Relaxed structures: Mg2InSbN4

In Mg2InSbN4, one Mg atom in 16 was replaced by Na, Ga or Ag. All runs used one cell of 64 atoms, in which the atoms and the lattice relaxed.

Mg2InSbN4 (Pmn21), relaxed in HISS:
{"group": "Pmn2_1", "cell": {"a": 6.78, "b": 5.904, "c": 5.437}, "sites": [["In", "2a", 0, 0.6649, 0.5007], ["Mg", "4b", 0.2492, 0.8332, 0.9994], ["N", "2a", 0, 0.3247, 0.3657], ["N", "2a", 0, 0.6479, 0.8958], ["N", "4b", 0.2353, 0.169, 0.8848], ["Sb", "2a", 0, 0.33, 0.0043]]}

Na substituting for Mg in Mg2InSbN4 (Pmn21), 1 in 16, spin-polarized, relaxed in r2SCAN:
64
Lattice="-6.8256 5.972 -5.5038 -6.8322 -5.9824 5.5008 -6.8232 5.9782 5.5075" pbc="T T T"
N -8.639 4.974 -3.377
Sb -10.243 3.991 -2.684
In -6.827 3.965 -2.722
Mg -8.549 6.97 -2.742
N -12.062 0.973 -0.656
N -5.193 1.177 -0.73
N -10.226 3.999 -0.683
N -8.411 0.978 -0.649
N -1.619 1.01 -0.643
N -6.848 3.916 -0.551
N -8.465 6.932 -0.643
N -12.048 6.988 -0.621
Sb -13.659 1.966 0.024
In -10.235 1.951 -0.018
Sb -6.814 1.995 0.017
In -3.413 2.055 0.014
Mg -11.954 4.972 -0.039
Mg -8.536 4.971 -0.001
Sb -13.662 7.954 0.033
In -10.233 8 0.003
N -13.66 1.902 2.015
N -6.825 1.935 2.02
N -13.664 7.914 2.02
N -11.86 -1.008 2.1
N -8.631 -1 2.098
N -15.46 4.987 2.096
N -11.85 4.972 2.119
N -8.623 4.987 2.102
N -10.243 2.051 2.163
N -3.41 2.11 2.198
N -10.225 8.081 2.174
N -5.022 -0.978 2.29
In -6.827 -2.022 2.747
Mg -11.952 0.977 2.748
Mg -8.526 0.982 2.741
Sb -10.226 3.969 2.679
In -6.816 3.971 2.744
Mg -11.932 6.997 2.736
Sb -10.241 -1.974 2.774
Mg -5.112 1.013 2.773
In -13.669 3.941 2.754
Sb -17.067 4.011 2.777
Mg -15.353 6.965 2.765
Mg -8.546 6.98 2.76
N -10.025 3.909 4.701
N -10.231 -1.89 4.765
N -17.094 4.059 4.772
N -6.834 -2.102 4.944
N -12.059 0.979 4.851
N -8.43 0.988 4.85
N -13.773 3.793 4.885
N -6.854 3.893 4.928
Mg -11.963 -1.008 5.496
Mg -8.519 -1.001 5.501
Sb -13.69 1.937 5.522
Mg -18.794 4.977 5.511
Mg -15.353 4.968 5.504
Na -11.945 5.012 5.498
In -10.254 1.914 5.551
Mg -8.49 5.038 5.559
N -13.663 1.911 7.521
N -11.851 -0.991 7.6
N -10.243 2.083 7.713
Mg -11.955 0.991 8.258

Na substituting for Mg in Mg2InSbN4 (Pmn21), 1 in 16, spin-polarized, relaxed in PBEsol:
64
Lattice="-6.8223 5.9829 -5.4972 -6.8235 -5.9841 5.4973 -6.8224 5.9898 5.5048" pbc="T T T"
N -8.626 4.986 -3.389
Sb -10.225 3.991 -2.699
In -6.822 3.975 -2.731
Mg -8.543 6.978 -2.746
N -12.04 0.981 -0.656
N -5.195 1.189 -0.725
N -10.221 4.013 -0.696
N -8.417 0.995 -0.646
N -1.622 0.998 -0.643
N -6.845 3.938 -0.562
N -8.467 6.947 -0.643
N -12.031 6.996 -0.616
Sb -13.647 1.966 0.025
In -10.233 1.98 0.001
Sb -6.822 2.021 0.021
In -3.402 2.05 0.015
Mg -11.941 4.98 -0.028
Mg -8.539 4.982 0.011
Sb -13.652 7.974 0.032
In -10.229 8.012 0.01
N -13.647 1.915 2.022
N -6.822 1.953 2.026
N -13.653 7.936 2.027
N -11.847 -0.997 2.105
N -8.619 -0.994 2.106
N -15.44 5.002 2.102
N -11.84 4.982 2.108
N -8.62 4.997 2.102
N -10.235 2.064 2.163
N -3.406 2.107 2.19
N -10.223 8.089 2.176
N -5.034 -0.971 2.313
Mg -11.934 0.991 2.749
Mg -8.525 0.997 2.747
In -13.644 3.957 2.736
Mg -11.93 6.997 2.727
Sb -10.233 -1.976 2.777
In -6.834 -2.031 2.761
Mg -5.11 1.032 2.774
Sb -17.05 4.019 2.774
Sb -10.22 3.978 2.751
In -6.822 3.987 2.754
Mg -15.349 6.987 2.758
Mg -8.544 6.983 2.758
N -10.08 3.947 4.73
N -10.22 -1.899 4.773
N -17.069 4.063 4.777
N -6.827 -2.105 4.942
N -12.041 0.988 4.852
N -8.418 0.981 4.851
N -13.803 3.805 4.867
N -6.812 3.905 4.927
Mg -11.947 -0.997 5.495
Mg -8.508 -0.995 5.5
Sb -13.673 1.941 5.521
In -10.231 1.976 5.515
Mg -18.771 4.998 5.513
Mg -15.354 5.004 5.514
Na -11.953 5.024 5.495
Mg -8.509 5.005 5.516
N -13.652 1.926 7.523
N -11.842 -0.986 7.599
N -10.236 2.088 7.687
Mg -11.937 1.001 8.246

Na substituting for Mg in Mg2InSbN4 (Pmn21), 1 in 16, spin-polarized, relaxed in HSE06:
64
Lattice="-6.8126 5.9627 -5.4893 -6.8212 -5.9739 5.4879 -6.8115 5.9686 5.4942" pbc="T T T"
N -8.626 4.959 -3.36
Sb -10.225 3.985 -2.671
In -6.814 3.957 -2.717
Mg -8.535 6.961 -2.734
N -5.184 1.18 -0.72
N -10.206 3.986 -0.679
N -12.043 0.976 -0.646
N -8.394 0.982 -0.639
N -1.617 1.015 -0.634
N -6.836 3.902 -0.556
N -8.45 6.929 -0.635
N -12.028 6.985 -0.611
In -10.217 1.943 -0.022
Sb -13.635 1.963 0.025
Sb -6.801 1.993 0.015
In -3.408 2.057 0.013
Mg -11.937 4.965 -0.044
Mg -8.517 4.965 -0.004
Sb -13.638 7.945 0.034
In -10.216 7.991 0.003
N -13.636 1.902 2.006
N -6.813 1.938 2.009
N -13.641 7.906 2.011
N -11.839 -1.014 2.101
N -8.616 -1.006 2.1
N -15.434 4.972 2.098
N -11.83 4.957 2.123
N -8.605 4.972 2.1
N -10.224 2.053 2.151
N -3.404 2.116 2.188
N -10.207 8.077 2.166
N -5.013 -0.984 2.296
Sb -10.207 3.962 2.645
In -6.815 -2.022 2.742
Mg -11.932 0.974 2.741
Mg -8.509 0.979 2.733
In -6.801 3.961 2.741
Mg -11.911 6.99 2.732
Sb -10.223 -1.971 2.766
Mg -5.102 1.01 2.767
In -13.649 3.93 2.753
Sb -17.036 4.004 2.772
Mg -15.325 6.953 2.76
Mg -8.531 6.971 2.752
N -10.213 -1.889 4.748
N -9.999 3.89 4.674
N -12.041 0.984 4.847
N -8.417 0.996 4.845
N -17.063 4.048 4.756
N -6.824 -2.108 4.929
N -13.744 3.781 4.872
N -6.846 3.88 4.915
Mg -11.945 -1.008 5.482
Mg -8.503 -1.001 5.486
Sb -13.669 1.937 5.509
In -10.239 1.893 5.546
Mg -18.762 4.963 5.495
Mg -15.324 4.953 5.489
Na -11.936 5.011 5.496
Mg -8.462 5.035 5.551
N -13.64 1.912 7.498
N -11.831 -0.997 7.588
N -10.227 2.088 7.694
Mg -11.938 0.988 8.24

Na substituting for Mg in Mg2InSbN4 (Pmn21), 1 in 16, spin-polarized, relaxed in HISS:
64
Lattice="-6.7774 5.9313 -5.4541 -6.7855 -5.9421 5.4524 -6.776 5.9363 5.4578" pbc="T T T"
N -8.582 4.922 -3.332
In -6.778 3.938 -2.701
Sb -10.171 3.964 -2.653
Mg -8.49 6.923 -2.718
N -5.158 1.184 -0.708
N -10.152 3.955 -0.681
N -11.981 0.981 -0.633
N -8.349 0.987 -0.627
N -1.605 1.018 -0.622
N -6.801 3.87 -0.559
N -8.403 6.901 -0.623
N -11.967 6.959 -0.601
Mg -11.877 4.942 -0.051
In -10.163 1.929 -0.024
Sb -13.564 1.953 0.023
Sb -6.766 1.983 0.015
In -3.389 2.042 0.012
Mg -8.47 4.941 -0.007
Sb -13.566 7.905 0.032
In -10.162 7.946 0
N -13.564 1.903 1.985
N -6.778 1.938 1.989
N -13.57 7.874 1.991
N -11.775 -1.018 2.096
N -8.573 -1.01 2.095
N -10.17 2.054 2.131
N -15.355 4.936 2.09
N -11.768 4.92 2.115
N -8.562 4.933 2.093
N -10.154 8.044 2.146
N -3.386 2.115 2.167
N -4.986 -0.99 2.292
Sb -10.156 3.942 2.617
Sb -10.169 -1.961 2.747
In -6.78 -2.008 2.722
Mg -11.87 0.968 2.722
Mg -8.464 0.972 2.714
Mg -5.075 1.002 2.746
In -13.578 3.912 2.736
In -6.765 3.942 2.725
Mg -15.243 6.914 2.74
Mg -8.487 6.932 2.731
Mg -11.85 6.95 2.714
Sb -16.947 3.983 2.753
N -9.955 3.862 4.636
N -10.159 -1.891 4.712
N -16.973 4.016 4.717
N -11.979 0.989 4.824
N -8.374 1.004 4.823
N -13.675 3.75 4.835
N -6.79 -2.107 4.89
N -6.808 3.851 4.88
Mg -11.884 -1.003 5.445
Mg -8.458 -0.994 5.448
Sb -13.598 1.927 5.472
In -10.187 1.873 5.514
Mg -18.662 4.935 5.457
Mg -15.242 4.927 5.45
Na -11.881 4.987 5.46
Mg -8.413 5.009 5.514
N -13.569 1.911 7.443
N -11.768 -1.002 7.546
N -10.173 2.087 7.639
Mg -11.878 0.981 8.186

Ga substituting for Mg in Mg2InSbN4 (Pmn21), 1 in 16, relaxed in r2SCAN:
64
Lattice="-6.8485 5.9287 -5.4926 -6.849 -5.9287 5.4932 -6.849 5.927 5.4914" pbc="T T T"
N -8.651 4.949 -3.398
In -6.842 3.94 -2.746
Sb -10.257 3.974 -2.741
Mg -8.557 6.927 -2.744
N -1.603 0.986 -0.653
N -10.28 4.046 -0.749
N -12.086 6.909 -0.668
N -5.233 0.87 -0.614
N -12.079 0.99 -0.641
N -8.478 0.985 -0.649
N -6.833 3.83 -0.563
N -8.438 6.942 -0.647
Sb -6.863 1.925 0.035
Sb -13.692 1.959 0.026
In -10.28 2 0.008
In -3.41 1.966 0.008
Mg -11.994 4.946 -0.004
Mg -8.544 4.942 -0.007
Sb -13.697 7.875 0.024
In -10.276 7.902 0.01
N -5.042 -0.995 1.998
N -13.695 1.921 2.026
N -6.852 1.894 2.023
N -13.694 7.825 2.023
N -11.887 -0.985 2.095
N -8.666 -0.985 2.098
N -15.514 4.939 2.098
N -8.665 4.942 2.102
N -11.895 4.951 2.081
N -10.276 2.082 2.2
N -3.425 2.055 2.181
N -10.279 7.984 2.192
Mg -11.982 0.991 2.744
Mg -5.131 0.994 2.735
In -13.698 3.961 2.735
Mg -15.417 6.915 2.745
Mg -11.98 6.909 2.742
Mg -8.562 6.922 2.745
Sb -10.28 -1.958 2.771
In -6.865 -1.978 2.759
Mg -8.575 0.991 2.751
In -6.85 3.939 2.751
Sb -17.125 3.967 2.771
Sb -10.292 3.995 2.761
N -10.282 -1.93 4.769
N -12.075 0.986 4.843
N -8.473 0.993 4.844
N -17.109 4.011 4.769
N -10.359 4.076 4.8
N -6.847 -2.055 4.927
N -6.866 3.859 4.931
N -13.614 3.923 4.955
Mg -11.988 -1.002 5.498
Mg -8.566 -0.992 5.491
Sb -13.671 1.959 5.531
In -10.274 1.975 5.503
Mg -18.839 4.933 5.489
Mg -15.411 4.947 5.499
Ga -11.99 4.923 5.507
Mg -8.554 4.95 5.497
N -13.688 1.916 7.521
N -11.89 -0.989 7.594
N -10.274 2.064 7.673
Mg -11.977 0.986 8.25

Ga substituting for Mg in Mg2InSbN4 (Pmn21), 1 in 16, relaxed in PBEsol:
64
Lattice="-6.8387 5.9342 -5.493 -6.8395 -5.9346 5.4935 -6.8392 5.9326 5.4919" pbc="T T T"
N -8.633 4.956 -3.397
In -6.832 3.94 -2.745
Sb -10.243 3.973 -2.743
Mg -8.545 6.935 -2.744
N -1.604 0.985 -0.653
N -10.265 4.046 -0.747
N -12.063 6.914 -0.668
N -5.22 0.868 -0.614
N -12.056 0.989 -0.639
N -8.472 0.984 -0.649
N -6.823 3.836 -0.569
N -8.43 6.947 -0.646
Sb -6.853 1.929 0.035
Sb -13.672 1.966 0.026
In -10.265 2.006 0.01
In -3.405 1.969 0.01
Mg -11.977 4.95 -0.002
Mg -8.531 4.945 -0.007
Sb -13.677 7.886 0.023
In -10.261 7.911 0.012
N -5.041 -0.994 1.997
N -13.676 1.928 2.03
N -6.843 1.899 2.028
N -13.675 7.837 2.027
N -11.876 -0.985 2.096
N -8.65 -0.985 2.098
N -15.487 4.945 2.099
N -8.648 4.947 2.103
N -11.883 4.957 2.082
N -10.262 2.08 2.195
N -3.421 2.052 2.175
N -10.264 7.987 2.187
Mg -11.965 0.992 2.743
Mg -5.124 0.994 2.735
In -13.679 3.963 2.738
Mg -15.396 6.922 2.745
Mg -11.963 6.916 2.744
Mg -8.549 6.93 2.745
Sb -10.266 -1.965 2.77
In -6.856 -1.982 2.76
Mg -8.564 0.993 2.752
In -6.84 3.939 2.752
Sb -17.102 3.966 2.771
Sb -10.278 3.995 2.761
N -10.268 -1.939 4.773
N -12.053 0.985 4.843
N -8.466 0.993 4.845
N -17.085 4.009 4.773
N -10.343 4.076 4.805
N -6.837 -2.052 4.921
N -13.596 3.932 4.95
N -6.857 3.866 4.925
Mg -11.972 -1.004 5.499
Mg -8.555 -0.994 5.492
Sb -13.65 1.966 5.532
In -10.259 1.981 5.504
Mg -18.813 4.936 5.489
Ga -11.973 4.925 5.507
Mg -15.388 4.95 5.5
Mg -8.541 4.954 5.498
N -13.668 1.923 7.525
N -11.878 -0.989 7.595
N -10.259 2.062 7.668
Mg -11.959 0.987 8.252

Ga substituting for Mg in Mg2InSbN4 (Pmn21), 1 in 16, relaxed in HSE06:
64
Lattice="-6.8341 5.921 -5.4786 -6.834 -5.9202 5.4793 -6.8346 5.9197 5.4779" pbc="T T T"
N -8.633 4.936 -3.383
In -6.827 3.931 -2.739
Sb -10.235 3.968 -2.735
Mg -8.54 6.919 -2.737
N -10.259 4.035 -0.753
N -12.06 6.908 -0.659
N -5.224 0.876 -0.605
N -12.055 0.996 -0.633
N -8.46 0.99 -0.642
N -1.6 0.992 -0.644
N -6.818 3.816 -0.566
N -8.42 6.941 -0.638
Sb -6.848 1.922 0.033
Sb -13.663 1.957 0.026
In -10.258 2 0.008
In -3.403 1.967 0.008
Mg -11.969 4.94 -0.004
Mg -8.526 4.935 -0.008
Sb -13.668 7.866 0.023
In -10.254 7.896 0.01
N -5.029 -1.001 1.998
N -13.666 1.925 2.015
N -6.837 1.896 2.013
N -13.665 7.82 2.012
N -11.861 -0.99 2.097
N -8.648 -0.991 2.098
N -15.48 4.927 2.1
N -11.868 4.938 2.083
N -8.647 4.929 2.105
N -10.254 2.088 2.19
N -3.419 2.062 2.171
N -10.257 7.983 2.183
Mg -11.957 0.99 2.736
Mg -8.557 0.99 2.743
Mg -5.12 0.994 2.728
In -6.835 3.93 2.744
In -13.669 3.954 2.727
Mg -15.385 6.907 2.737
Mg -11.955 6.901 2.733
Mg -8.544 6.914 2.738
Sb -10.258 -1.954 2.763
In -6.85 -1.977 2.752
Sb -17.089 3.963 2.764
Sb -10.269 3.989 2.754
N -10.26 -1.931 4.751
N -12.051 0.992 4.838
N -8.454 0.999 4.837
N -17.073 4.002 4.751
N -10.337 4.065 4.781
N -6.832 -2.061 4.91
N -6.851 3.846 4.914
N -13.584 3.908 4.938
Mg -11.963 -1 5.484
Mg -8.547 -0.991 5.477
Sb -13.642 1.959 5.517
In -10.252 1.976 5.488
Mg -18.799 4.928 5.475
Mg -15.378 4.941 5.485
Ga -11.965 4.917 5.492
Mg -8.534 4.944 5.483
N -13.659 1.92 7.496
N -11.863 -0.994 7.582
N -10.252 2.071 7.65
Mg -11.951 0.986 8.229

Ag substituting for Mg in Mg2InSbN4 (Pmn21), 1 in 16, spin-polarized, relaxed in r2SCAN:
64
Lattice="-6.8035 5.9611 -5.4801 -6.851 -5.9835 5.5146 -6.8313 5.9672 5.5212" pbc="T T T"
N -8.638 4.962 -3.382
Sb -10.234 3.971 -2.7
In -6.819 3.959 -2.726
Mg -8.525 6.946 -2.726
N -5.167 1.178 -0.685
N -10.235 4.008 -0.705
N -12.036 0.96 -0.621
N -8.404 0.984 -0.631
N -1.599 0.989 -0.64
N -8.446 6.926 -0.628
N -12.027 6.966 -0.6
N -6.836 3.91 -0.548
In -10.229 1.969 0.019
Sb -6.82 2.003 0.049
In -3.362 2.047 0.034
Mg -11.949 4.958 0.002
Mg -8.54 4.956 0.018
In -10.221 7.976 0.038
Sb -13.64 1.931 0.066
Sb -13.641 7.937 0.065
N -6.832 1.939 2.043
N -11.864 -1.017 2.133
N -8.646 -1.006 2.129
N -13.655 1.884 2.06
N -11.843 4.958 2.116
N -8.631 4.972 2.108
N -13.645 7.889 2.059
N -10.243 2.053 2.186
N -3.409 2.096 2.21
N -15.443 4.958 2.156
N -10.219 8.058 2.21
N -5.09 -0.984 2.282
In -6.876 -2.053 2.794
Sb -10.253 -1.985 2.804
Mg -11.938 0.967 2.779
Mg -8.535 0.983 2.772
Mg -5.124 1.023 2.779
In -13.632 3.932 2.769
Sb -17.055 3.985 2.831
Sb -10.229 3.968 2.772
In -6.826 3.977 2.78
Mg -8.543 6.946 2.783
Mg -15.347 6.951 2.789
Mg -11.919 6.958 2.765
N -10.172 3.97 4.743
N -10.234 -1.907 4.796
N -17.061 4.034 4.825
N -12.05 0.955 4.882
N -8.431 0.977 4.876
N -13.763 3.757 4.947
N -6.851 -2.119 4.972
N -6.829 3.888 4.958
Mg -11.961 -1.024 5.529
Mg -8.529 -0.998 5.53
In -10.253 1.983 5.524
Ag -12.085 5.043 5.522
Mg -8.549 4.97 5.52
Sb -13.675 1.872 5.575
Mg -18.783 4.948 5.555
Mg -15.353 4.974 5.562
N -11.863 -1.01 7.632
N -13.673 1.881 7.567
N -10.26 2.071 7.704
Mg -11.952 0.972 8.284

Ag substituting for Mg in Mg2InSbN4 (Pmn21), 1 in 16, spin-polarized, relaxed in PBEsol:
64
Lattice="-6.7846 5.9592 -5.4782 -6.841 -5.9918 5.5128 -6.8126 5.9699 5.5244" pbc="T T T"
N -8.612 4.96 -3.38
Sb -10.215 3.967 -2.702
In -6.804 3.953 -2.723
Mg -8.499 6.945 -2.722
N -5.136 1.151 -0.671
N -10.208 3.997 -0.701
N -12.001 0.949 -0.621
N -8.386 0.974 -0.631
N -1.597 0.988 -0.64
N -6.812 3.903 -0.552
N -8.427 6.921 -0.623
N -11.992 6.964 -0.597
In -10.204 1.964 0.021
In -3.347 2.053 0.04
Mg -8.516 4.949 0.02
Mg -11.922 4.953 -0.004
In -10.193 7.975 0.045
Sb -13.607 1.929 0.066
Sb -6.799 1.994 0.053
Sb -13.608 7.939 0.071
N -11.848 -1.025 2.132
N -8.625 -1.011 2.129
N -13.625 1.881 2.064
N -6.818 1.94 2.051
N -11.824 4.956 2.106
N -8.606 4.972 2.113
N -13.608 7.89 2.07
N -10.22 2.045 2.184
N -3.399 2.094 2.207
N -15.404 4.955 2.158
N -10.194 8.053 2.212
N -5.086 -0.979 2.271
In -6.858 -2.059 2.789
Sb -10.233 -1.999 2.802
Mg -11.912 0.959 2.781
Mg -8.516 0.978 2.775
Mg -5.109 1.021 2.779
In -13.6 3.922 2.774
Sb -17.015 3.973 2.835
Sb -10.212 3.963 2.767
In -6.809 3.973 2.784
Mg -15.311 6.948 2.793
Mg -11.887 6.949 2.772
Mg -8.517 6.949 2.787
N -10.214 -1.918 4.798
N -17.018 4.021 4.834
N -10.179 3.981 4.751
N -12.018 0.944 4.884
N -8.421 0.978 4.879
N -13.71 3.759 4.942
N -6.839 -2.119 4.963
N -6.821 3.894 4.956
Mg -11.937 -1.034 5.532
Mg -8.512 -1.001 5.53
In -10.237 1.987 5.527
Ag -12.06 5.045 5.517
Mg -8.539 4.976 5.525
Sb -13.645 1.874 5.574
Mg -18.743 4.94 5.558
Mg -15.306 4.965 5.564
N -11.846 -1.015 7.636
N -13.643 1.881 7.571
N -10.238 2.068 7.699
Mg -11.924 0.969 8.285

Ag substituting for Mg in Mg2InSbN4 (Pmn21), 1 in 16, spin-polarized, relaxed in HISS:
64
Lattice="-6.7752 5.9367 -5.4549 -6.7675 -5.9174 5.4662 -6.7844 5.9397 5.4694" pbc="T T T"
N -8.584 4.933 -3.353
Sb -10.164 3.974 -2.669
In -6.782 3.952 -2.715
Mg -8.488 6.922 -2.728
N -5.181 1.172 -0.698
N -10.144 3.99 -0.703
N -11.957 1.005 -0.624
N -8.356 1.024 -0.625
N -1.609 0.996 -0.624
N -6.797 3.891 -0.563
N -8.387 6.943 -0.625
N -11.954 6.975 -0.602
Sb -13.549 1.952 0.04
In -10.159 1.984 0.009
Sb -6.779 2.011 0.028
In -3.384 2.018 0.013
Mg -11.856 4.96 -0.042
Mg -8.474 4.955 0.012
Sb -13.555 7.917 0.04
In -10.165 7.952 0.023
N -13.545 1.926 2.006
N -6.777 1.957 1.996
N -13.562 7.887 2.002
N -11.751 -0.99 2.108
N -8.559 -0.993 2.109
N -10.162 2.084 2.149
N -11.748 4.941 2.075
N -8.568 4.944 2.104
N -15.334 4.955 2.118
N -3.387 2.108 2.167
N -10.157 8.043 2.165
N -5.009 -0.979 2.313
Mg -11.844 0.993 2.737
Mg -8.464 1 2.735
In -13.532 3.955 2.673
Sb -10.162 3.966 2.721
In -6.779 3.959 2.748
Mg -15.245 6.945 2.748
Mg -11.856 6.941 2.723
Mg -8.494 6.923 2.747
In -6.792 -1.997 2.775
Sb -10.158 -1.941 2.766
Mg -5.085 1.018 2.752
Sb -16.927 4.003 2.774
N -10.146 -1.889 4.73
N -10.112 3.931 4.676
N -16.917 4.041 4.741
N -11.947 1.003 4.843
N -8.356 1.003 4.836
N -13.621 3.788 4.837
N -6.787 -2.104 4.927
N -6.784 3.857 4.898
Mg -11.852 -0.982 5.471
Mg -8.454 -0.972 5.47
Sb -13.543 1.915 5.513
In -10.152 1.976 5.485
Mg -8.488 4.948 5.471
Mg -18.635 4.964 5.479
Mg -15.236 5 5.492
Ag -11.886 4.961 5.49
N -13.55 1.938 7.471
N -11.746 -0.981 7.575
N -10.168 2.105 7.633
Mg -11.847 1.002 8.208
